SrSm3Mn4O12 (Pm)

The starting structure is Materials Project mp-1218118.

VASP relaxed the atoms and the lattice in PBE+U, with PBE PAW potentials (O, Mn_pv, Sr_sv, Sm_3), a 520 eV cutoff, Gaussian smearing of 0.05 eV, U = 3.9 eV on Mn d and 4×3×4 k-points along the computed cell's own vectors. r2SCAN was run once at that geometry, with no U, from the same starting spins. The spins are collinear and spin–orbit coupling is left out, so no moment has an orbital part. An atom's moment is the part within a sphere round it, so the atoms' moments needn't add up to the cell's. In a test, such moments on V to Ni lay typically 0.2 to 0.4 μB from measured ordered moments. In a test, a search of spin orders like the one below ended with antiparallel spins for three in four known antiferromagnets, and with parallel ones for seven in eight ferromagnets.

Computing times, on virtual CPUs of a shared server
Method | k-points | Work | Runs | Total CPU time
PBE+U (VASP) | 4×3×4 | 1 cell of 20 atoms, relaxed | 9 | 2.4 h
r2SCAN (VASP) | 4×3×4 | 1 cell of 20 atoms, fixed geometry | 1 | 34 min
A total includes any relaxation, mostly from another method's geometry, and further runs for band edges, spin states, other properties or references, whose cells and meshes can differ.

The 4f electrons of Sm are frozen in the core, as in Sm³⁺, so no computed moment includes theirs. By Hund's rules the free ion has 0.71 μB, from spin and orbit together, and a crystal's field can lower that. In a metal, r2SCAN tends to overstate moments. The PBE+U formation energy is against the pure elements, each relaxed by the same method but with no U on Mn. It includes the fitted corrections of Wang et al. (2021) that the Materials Project uses: −0.687 eV for each O and −1.668 eV for each Mn. In a test on known compounds, such values lay typically 0.05 eV per atom from measured enthalpies, and over 0.18 in one case of ten. It doesn't show whether the crystal is stable against other compounds.

Property | Method and value
Net spin moment of the 20-atom cell, without the 4f electrons of Sm | PBE+U gives 15.00 μB, r2SCAN gives 15.00 μB
Formation energy | PBE+U gives −2.873 eV/atom
Volume | PBE+U gives 11.94 Å³ per atom

In PBE+U the state given has parallel spins, and no gap or one of under 0.1 eV. Its spins started with sizes of 5 μB on Mn. The crystal was first relaxed from a start with parallel spins, and two other patterns of signs were then tried at that geometry. The first state is the one given. The nearest other had antiparallel spins that cancel, and lay 76 meV per atom of Mn above it. An order that wasn't tried may lie lower. The relaxation kept the symmetry of the atoms and their starting spins. Any distortions of under 0.02 Å were then averaged out.

The crystal is monoclinic (Pm). Its 20-atom cell in fractional coordinates:
a, b, c = 5.451, 7.73, 5.667 Å; α, β, γ = 90°, 90.91°, 90°
O 0.7817 0.8002 0.7993
O 0.2871 0.7158 0.7144
O 0.2038 0.7106 0.1878
O 0.7096 0.8032 0.2925
O 0.2038 0.2894 0.1878
O 0.7096 0.1968 0.2925
O 0.7817 0.1998 0.7993
O 0.2871 0.2842 0.7144
O 0.5929 0.5 0.0113
O 0.0923 0 0.4721
O 0.4105 0 0.9782
O 0.9374 0.5 0.5287
Mn 0.4982 0.2497 0.0025
Mn 0.0032 0.2496 0.4986
Mn 0.0032 0.7504 0.4986
Mn 0.4982 0.7503 0.0025
Sr 0.4916 0.5 0.4564
Sm 0.9878 0 0.0573
Sm 0.5145 0 0.5617
Sm 0.0152 0.5 0.941

Spin moments in μB, without the 4f electrons of Sm, in the same order of atoms:
PBE+U: −0.03 −0.06 −0.04 −0.06 −0.04 −0.06 −0.03 −0.06 −0.06 −0.05 −0.07 −0.04 3.67 3.92 3.92 3.67 0.00 0.02 0.02 0.02
r2SCAN: 0.02 0.00 0.02 0.00 0.02 0.00 0.02 0.00 0.01 0.01 −0.01 0.02 3.48 3.73 3.73 3.48 0.00 0.01 0.01 0.02